Relaxed structures: Sc6Sn2O

The outermost plane of Sc on both faces of a (0001) film of Sc6Sn2O was replaced by Al, Ga or Y. The film has 18 atoms in its cell. They relaxed, at the in-plane lattice that an earlier step gave it.

A (0001) film of Sc6Sn2O, about 10 Å thick (on the ordered crystal's own axes), relaxed in PBEsol:
18
Lattice="6.263 0 0 -3.1315 5.4239 0 0 0 20.7138" pbc="T T F"
Sc 1.523 0.88 6.49
Sc 4.74 0.88 6.49
Sc 3.132 3.665 6.49
Sn 0 3.616 6.563
O 0 0 7.814
Sc 0 1.801 9.057
Sn 3.132 1.808 9.061
Sc -1.572 4.523 9.057
Sc 1.572 4.523 9.057
Sc 1.56 0.9 11.657
Sc 4.703 0.9 11.657
Sn 0 3.616 11.653
Sc 3.132 3.623 11.657
O 0 0 12.899
Sc 0 1.759 14.224
Sn 3.132 1.808 14.151
Sc -1.608 4.544 14.224
Sc 1.608 4.544 14.224

A (0001) film of Sc6Sn2O, about 10 Å thick (on the ordered crystal's own axes), relaxed in r2SCAN:
18
Lattice="6.263 0 0 -3.1315 5.4239 0 0 0 20.7138" pbc="T T F"
Sc 1.526 0.881 6.402
Sc 4.737 0.881 6.402
Sc 3.132 3.662 6.402
Sn 0 3.616 6.5
O 0 0 7.769
Sc 0 1.807 9.033
Sn 3.132 1.808 9.039
Sc -1.567 4.52 9.033
Sc 1.567 4.52 9.033
Sc 1.565 0.904 11.68
Sc 4.698 0.904 11.68
Sn 0 3.616 11.675
Sc 3.132 3.617 11.68
O 0 0 12.945
Sn 3.132 1.808 14.214
Sc 0 1.762 14.312
Sc -1.606 4.543 14.312
Sc 1.606 4.543 14.312

A (0001) film of Sc6Sn2O, about 10 Å thick (on the ordered crystal's own axes), with Al for the outermost Sc, relaxed in PBEsol:
18
Lattice="6.263 0 0 -3.1315 5.4239 0 0 0 20.7334" pbc="T T F"
Al 1.701 0.982 6.407
Al 4.562 0.982 6.407
Al 3.132 3.46 6.407
Sn 0 3.616 6.483
O 0 0 8.178
Sc 0 1.802 8.998
Sc -1.571 4.523 8.998
Sc 1.571 4.523 8.998
Sn 3.132 1.808 9.202
Sn 0 3.616 11.531
Sc 1.561 0.901 11.736
Sc 4.702 0.901 11.736
Sc 3.132 3.622 11.736
O 0 0 12.556
Sn 3.132 1.808 14.251
Al 0 1.964 14.326
Al -1.43 4.442 14.326
Al 1.43 4.442 14.326

A (0001) film of Sc6Sn2O, about 10 Å thick (on the ordered crystal's own axes), with Al for the outermost Sc, relaxed in r2SCAN:
18
Lattice="6.263 0 0 -3.1315 5.4239 0 0 0 20.7334" pbc="T T F"
Al 1.71 0.987 6.289
Al 4.553 0.987 6.289
Al 3.132 3.449 6.289
Sn 0 3.616 6.349
O 0 0 8.161
Sc 0 1.805 8.952
Sc -1.569 4.522 8.952
Sc 1.569 4.522 8.952
Sn 3.132 1.808 9.213
Sn 0 3.616 11.52
Sc 1.563 0.902 11.782
Sc 4.7 0.902 11.782
Sc 3.132 3.619 11.782
O 0 0 12.572
Sn 3.132 1.808 14.384
Al 0 1.975 14.444
Al -1.421 4.436 14.444
Al 1.421 4.436 14.444

A (0001) film of Sc6Sn2O, about 10 Å thick (on the ordered crystal's own axes), with Ga for the outermost Sc, relaxed in PBEsol:
18
Lattice="6.263 0 0 -3.1315 5.4239 0 0 0 20.7334" pbc="T T F"
Ga 1.72 0.993 6.329
Ga 4.543 0.993 6.329
Ga 3.132 3.438 6.329
Sn 0 3.616 6.557
O 0 0 8.187
Sc 0 1.802 8.984
Sc -1.571 4.523 8.984
Sc 1.571 4.523 8.984
Sn 3.132 1.808 9.212
Sn 0 3.616 11.522
Sc 1.561 0.901 11.75
Sc 4.702 0.901 11.75
Sc 3.132 3.622 11.75
O 0 0 12.547
Sn 3.132 1.808 14.176
Ga 0 1.986 14.405
Ga -1.412 4.431 14.405
Ga 1.412 4.431 14.405

A (0001) film of Sc6Sn2O, about 10 Å thick (on the ordered crystal's own axes), with Ga for the outermost Sc, relaxed in r2SCAN:
18
Lattice="6.263 0 0 -3.1315 5.4239 0 0 0 20.7334" pbc="T T F"
Ga 1.691 0.976 6.091
Ga 4.572 0.976 6.091
Ga 3.132 3.472 6.091
Sn 0 3.616 6.49
O 0 0 8.092
Sc 0 1.795 8.933
Sc -1.577 4.526 8.933
Sc 1.577 4.526 8.933
Sn 3.132 1.808 9.255
Sn 0 3.616 11.478
Sc 1.555 0.898 11.8
Sc 4.708 0.898 11.8
Sc 3.132 3.629 11.8
O 0 0 12.641
Sn 3.132 1.808 14.244
Ga 0 1.952 14.643
Ga -1.441 4.448 14.643
Ga 1.441 4.448 14.643

A (0001) film of Sc6Sn2O, about 10 Å thick (on the ordered crystal's own axes), with Y for the outermost Sc, relaxed in PBEsol:
18
Lattice="6.263 0 0 -3.1315 5.4239 0 0 0 20.7334" pbc="T T F"
Y 1.546 0.892 6.296
Y 4.717 0.892 6.296
Y 3.132 3.639 6.296
Sn 0 3.616 6.607
O 0 0 7.855
Sc 0 1.798 9.061
Sn 3.132 1.808 9.11
Sc -1.574 4.525 9.061
Sc 1.574 4.525 9.061
Sn 0 3.616 11.623
Sc 1.557 0.899 11.672
Sc 4.706 0.899 11.672
Sc 3.132 3.626 11.672
O 0 0 12.879
Sn 3.132 1.808 14.126
Y 0 1.785 14.438
Y -1.586 4.532 14.438
Y 1.586 4.532 14.438

A (0001) film of Sc6Sn2O, about 10 Å thick (on the ordered crystal's own axes), with Y for the outermost Sc, relaxed in r2SCAN:
18
Lattice="6.263 0 0 -3.1315 5.4239 0 0 0 20.7334" pbc="T T F"
Y 1.545 0.892 6.196
Y 4.718 0.892 6.196
Y 3.132 3.639 6.196
Sn 0 3.616 6.558
O 0 0 7.809
Sc 0 1.801 9.035
Sc -1.571 4.523 9.035
Sc 1.571 4.523 9.035
Sn 3.132 1.808 9.108
Sn 0 3.616 11.625
Sc 1.56 0.901 11.698
Sc 4.703 0.901 11.698
Sc 3.132 3.623 11.698
O 0 0 12.924
Sn 3.132 1.808 14.175
Y 0 1.785 14.538
Y -1.586 4.532 14.538
Y 1.586 4.532 14.538
